Relaxed structures: MgCd2S3

Biaxial strain was applied to MgCd2S3 in the (0001) plane. Positive strain is tensile. The atoms and the rest of the lattice relaxed, so that the only stress is the imposed one.

MgCd2S3 (P3m1), relaxed in LDA (SIESTA):
{"group": "P3m1", "cell": {"a": 4.05, "c": 19.638}, "sites": [["Cd", "1a", 0, 0, 0.171], ["Cd", "1a", 0, 0, 0.8321], ["Cd", "1c", "2/3", "1/3", 0.0012], ["Cd", "1c", "2/3", "1/3", 0.6631], ["Mg", "1a", 0, 0, 0.4965], ["Mg", "1c", "2/3", "1/3", 0.3351], ["S", "1a", 0, 0, 0.2982], ["S", "1a", 0, 0, 0.6206], ["S", "1a", 0, 0, 0.959], ["S", "1c", "2/3", "1/3", 0.1281], ["S", "1c", "2/3", "1/3", 0.4592], ["S", "1c", "2/3", "1/3", 0.79]]}

MgCd2S3 (P3m1), -1% biaxial strain in the (0001) plane, relaxed in r2SCAN (our DFT code):
{"group": "P3m1", "cell": {"a": 4.078, "c": 20.199}, "sites": [["Cd", "1a", 0, 0, 0.1741], ["Cd", "1a", 0, 0, 0.8324], ["Cd", "1c", "2/3", "1/3", 0.0031], ["Cd", "1c", "2/3", "1/3", 0.6618], ["Mg", "1a", 0, 0, 0.4954], ["Mg", "1c", "2/3", "1/3", 0.337], ["S", "1a", 0, 0, 0.3001], ["S", "1a", 0, 0, 0.6167], ["S", "1a", 0, 0, 0.9583], ["S", "1c", "2/3", "1/3", 0.129], ["S", "1c", "2/3", "1/3", 0.4582], ["S", "1c", "2/3", "1/3", 0.7876]]}

MgCd2S3 (P3m1), -1% biaxial strain in the (0001) plane, relaxed in PBEsol (our DFT code):
{"group": "P3m1", "cell": {"a": 4.052, "c": 20.039}, "sites": [["Cd", "1a", 0, 0, 0.1732], ["Cd", "1a", 0, 0, 0.8327], ["Cd", "1c", "2/3", "1/3", 0.0028], ["Cd", "1c", "2/3", "1/3", 0.6627], ["Mg", "1a", 0, 0, 0.4959], ["Mg", "1c", "2/3", "1/3", 0.3363], ["S", "1a", 0, 0, 0.2989], ["S", "1a", 0, 0, 0.6181], ["S", "1a", 0, 0, 0.9584], ["S", "1c", "2/3", "1/3", 0.1285], ["S", "1c", "2/3", "1/3", 0.4582], ["S", "1c", "2/3", "1/3", 0.7884]]}

MgCd2S3 (P3m1), -1% biaxial strain in the (0001) plane, relaxed in LDA (SIESTA):
{"group": "P3m1", "cell": {"a": 4.01, "c": 19.847}, "sites": [["Cd", "1a", 0, 0, 0.1717], ["Cd", "1a", 0, 0, 0.833], ["Cd", "1c", "2/3", "1/3", 0.002], ["Cd", "1c", "2/3", "1/3", 0.6641], ["Mg", "1a", 0, 0, 0.4973], ["Mg", "1c", "2/3", "1/3", 0.3357], ["S", "1a", 0, 0, 0.2972], ["S", "1a", 0, 0, 0.6199], ["S", "1a", 0, 0, 0.9582], ["S", "1c", "2/3", "1/3", 0.1273], ["S", "1c", "2/3", "1/3", 0.4584], ["S", "1c", "2/3", "1/3", 0.7893]]}

MgCd2S3 (P3m1), -2% biaxial strain in the (0001) plane, relaxed in r2SCAN (our DFT code):
{"group": "P3m1", "cell": {"a": 4.036, "c": 20.385}, "sites": [["Cd", "1a", 0, 0, 0.1749], ["Cd", "1a", 0, 0, 0.8333], ["Cd", "1c", "2/3", "1/3", 0.004], ["Cd", "1c", "2/3", "1/3", 0.6626], ["Mg", "1a", 0, 0, 0.496], ["Mg", "1c", "2/3", "1/3", 0.3376], ["S", "1a", 0, 0, 0.2994], ["S", "1a", 0, 0, 0.616], ["S", "1a", 0, 0, 0.9576], ["S", "1c", "2/3", "1/3", 0.1283], ["S", "1c", "2/3", "1/3", 0.4575], ["S", "1c", "2/3", "1/3", 0.7869]]}

MgCd2S3 (P3m1), -2% biaxial strain in the (0001) plane, relaxed in PBEsol (our DFT code):
{"group": "P3m1", "cell": {"a": 4.011, "c": 20.231}, "sites": [["Cd", "1a", 0, 0, 0.1739], ["Cd", "1a", 0, 0, 0.8335], ["Cd", "1c", "2/3", "1/3", 0.0036], ["Cd", "1c", "2/3", "1/3", 0.6636], ["Mg", "1a", 0, 0, 0.4966], ["Mg", "1c", "2/3", "1/3", 0.3368], ["S", "1a", 0, 0, 0.2981], ["S", "1a", 0, 0, 0.6174], ["S", "1a", 0, 0, 0.9577], ["S", "1c", "2/3", "1/3", 0.1277], ["S", "1c", "2/3", "1/3", 0.4575], ["S", "1c", "2/3", "1/3", 0.7877]]}

MgCd2S3 (P3m1), -2% biaxial strain in the (0001) plane, relaxed in LDA (SIESTA):
{"group": "P3m1", "cell": {"a": 3.969, "c": 20.055}, "sites": [["Cd", "1a", 0, 0, 0.1724], ["Cd", "1a", 0, 0, 0.8339], ["Cd", "1c", "2/3", "1/3", 0.0029], ["Cd", "1c", "2/3", "1/3", 0.665], ["Mg", "1a", 0, 0, 0.498], ["Mg", "1c", "2/3", "1/3", 0.3362], ["S", "1a", 0, 0, 0.2964], ["S", "1a", 0, 0, 0.6191], ["S", "1a", 0, 0, 0.9575], ["S", "1c", "2/3", "1/3", 0.1265], ["S", "1c", "2/3", "1/3", 0.4576], ["S", "1c", "2/3", "1/3", 0.7885]]}

MgCd2S3 (P3m1), -3% biaxial strain in the (0001) plane, relaxed in r2SCAN (our DFT code):
{"group": "P3m1", "cell": {"a": 3.995, "c": 20.568}, "sites": [["Cd", "1a", 0, 0, 0.1757], ["Cd", "1a", 0, 0, 0.8341], ["Cd", "1c", "2/3", "1/3", 0.0048], ["Cd", "1c", "2/3", "1/3", 0.6634], ["Mg", "1a", 0, 0, 0.4966], ["Mg", "1c", "2/3", "1/3", 0.3381], ["S", "1a", 0, 0, 0.2987], ["S", "1a", 0, 0, 0.6152], ["S", "1a", 0, 0, 0.9569], ["S", "1c", "2/3", "1/3", 0.1276], ["S", "1c", "2/3", "1/3", 0.4568], ["S", "1c", "2/3", "1/3", 0.7862]]}

MgCd2S3 (P3m1), -3% biaxial strain in the (0001) plane, relaxed in PBEsol (our DFT code):
{"group": "P3m1", "cell": {"a": 3.97, "c": 20.419}, "sites": [["Cd", "1a", 0, 0, 0.1746], ["Cd", "1a", 0, 0, 0.8344], ["Cd", "1c", "2/3", "1/3", 0.0044], ["Cd", "1c", "2/3", "1/3", 0.6644], ["Mg", "1a", 0, 0, 0.4973], ["Mg", "1c", "2/3", "1/3", 0.3374], ["S", "1a", 0, 0, 0.2973], ["S", "1a", 0, 0, 0.6167], ["S", "1a", 0, 0, 0.957], ["S", "1c", "2/3", "1/3", 0.127], ["S", "1c", "2/3", "1/3", 0.4567], ["S", "1c", "2/3", "1/3", 0.787]]}

MgCd2S3 (P3m1), -3% biaxial strain in the (0001) plane, relaxed in LDA (SIESTA):
{"group": "P3m1", "cell": {"a": 3.929, "c": 20.259}, "sites": [["Cd", "1a", 0, 0, 0.1732], ["Cd", "1a", 0, 0, 0.8348], ["Cd", "1c", "2/3", "1/3", 0.0038], ["Cd", "1c", "2/3", "1/3", 0.6658], ["Mg", "1a", 0, 0, 0.4986], ["Mg", "1c", "2/3", "1/3", 0.3368], ["S", "1a", 0, 0, 0.2956], ["S", "1a", 0, 0, 0.6183], ["S", "1a", 0, 0, 0.9567], ["S", "1c", "2/3", "1/3", 0.1258], ["S", "1c", "2/3", "1/3", 0.4567], ["S", "1c", "2/3", "1/3", 0.7878]]}

MgCd2S3 (P3m1), -3% biaxial strain in the (0001) plane, other dimensions held, relaxed in r2SCAN (our DFT code):
{"group": "P3m1", "cell": {"a": 3.995, "c": 20.011}, "sites": [["Cd", "1a", 0, 0, 0.1753], ["Cd", "1a", 0, 0, 0.833], ["Cd", "1c", "2/3", "1/3", 0.004], ["Cd", "1c", "2/3", "1/3", 0.662], ["Mg", "1a", 0, 0, 0.4952], ["Mg", "1c", "2/3", "1/3", 0.3375], ["S", "1a", 0, 0, 0.3003], ["S", "1a", 0, 0, 0.6155], ["S", "1a", 0, 0, 0.9578], ["S", "1c", "2/3", "1/3", 0.1288], ["S", "1c", "2/3", "1/3", 0.4578], ["S", "1c", "2/3", "1/3", 0.7868]]}

MgCd2S3 (P3m1), -3% biaxial strain in the (0001) plane, other dimensions held, relaxed in PBEsol (our DFT code):
{"group": "P3m1", "cell": {"a": 3.97, "c": 19.843}, "sites": [["Cd", "1a", 0, 0, 0.1743], ["Cd", "1a", 0, 0, 0.8332], ["Cd", "1c", "2/3", "1/3", 0.0036], ["Cd", "1c", "2/3", "1/3", 0.6628], ["Mg", "1a", 0, 0, 0.4957], ["Mg", "1c", "2/3", "1/3", 0.3368], ["S", "1a", 0, 0, 0.2992], ["S", "1a", 0, 0, 0.6169], ["S", "1a", 0, 0, 0.9579], ["S", "1c", "2/3", "1/3", 0.1283], ["S", "1c", "2/3", "1/3", 0.4578], ["S", "1c", "2/3", "1/3", 0.7875]]}

MgCd2S3 (P3m1), -3% biaxial strain in the (0001) plane, other dimensions held, relaxed in LDA (SIESTA):
{"group": "P3m1", "cell": {"a": 3.929, "c": 19.638}, "sites": [["Cd", "1a", 0, 0, 0.1733], ["Cd", "1a", 0, 0, 0.8334], ["Cd", "1c", "2/3", "1/3", 0.003], ["Cd", "1c", "2/3", "1/3", 0.6638], ["Mg", "1a", 0, 0, 0.4967], ["Mg", "1c", "2/3", "1/3", 0.3363], ["S", "1a", 0, 0, 0.298], ["S", "1a", 0, 0, 0.6182], ["S", "1a", 0, 0, 0.9578], ["S", "1c", "2/3", "1/3", 0.1274], ["S", "1c", "2/3", "1/3", 0.4579], ["S", "1c", "2/3", "1/3", 0.7881]]}
